Crystal record: SnPb3C2Ge2 (R3m)

This crystal was derived from Si2CGe (R3m; itself made from SiC by substitution) by replacing Si by Pb, then replacing 25% of the Pb by Sn in an ordered pattern.

PBEsol: plane-wave DFT (VASP), gave the structure
PET-MAD-S 1.6: machine-learned potential, relaxed for itself

Computing times, on virtual CPUs of a shared server
Method | k-points | One run
PBEsol (VASP) | 7×7×7 | 3 min on 2 CPUs
PET-MAD-S 1.6 | n/a | under 1 s on 1 CPU
One run is the wall time to compute the 8-atom cell from scratch, at fixed geometry with those k-points, plus any analysis of its bands, orbitals and charges, which differs between methods.

The cell's proportions changed by 45% as it relaxed. Its cell repeats the parent's along one axis only, so it is a superlattice, whose gap and energy can be far from those of a well-mixed alloy. A machine-learned potential finds that this structure, once disturbed, distorts and gains at least 101 meV per atom. The density of states is a broadened average over interpolated bands, and can be 20% or more from the value at the Fermi level itself. The formation energy's elemental references include diamond-cubic C.

The crystal is trigonal (R3m). Its primitive cell in JSON:
{"lattice_angstrom": [[0.0, 3.0151, -1.7408], [0.0, -3.0151, -1.7408], [-17.346, -2.0101, 0.0]], "species": ["C", "C", "Sn", "Pb", "Pb", "Pb", "Ge", "Ge"], "fractional": [[0.2519, 0.7481, 0.7556], [0.7481, 0.2519, 0.2443], [0.0674, 0.9326, 0.2021], [0.5669, 0.4331, 0.7008], [0.2959, 0.7041, 0.8878], [0.7935, 0.2065, 0.3804], [0.0141, 0.9859, 0.0423], [0.5122, 0.4878, 0.5365]]}

At 0 K, PET-MAD-S 1.6 finds it unstable, with imaginary vibration in a supercell of 32 atoms (down to 132i cm⁻¹). In PBEsol it is unstable against its elements.

Property | Method and value
Formation energy (eV/atom) | PBEsol gives 0.891, PET-MAD-S 1.6 gives 0.925
Volume per atom (Å³) | PBEsol gives 22.76, PET-MAD-S 1.6 gives 23.23
Density of states within 0.4 eV of E_F (states/eV per atom) | PBEsol gives 0.45

It has no band gap in PBEsol, and the states at the Fermi level are mainly Pb p, C p and Ge p.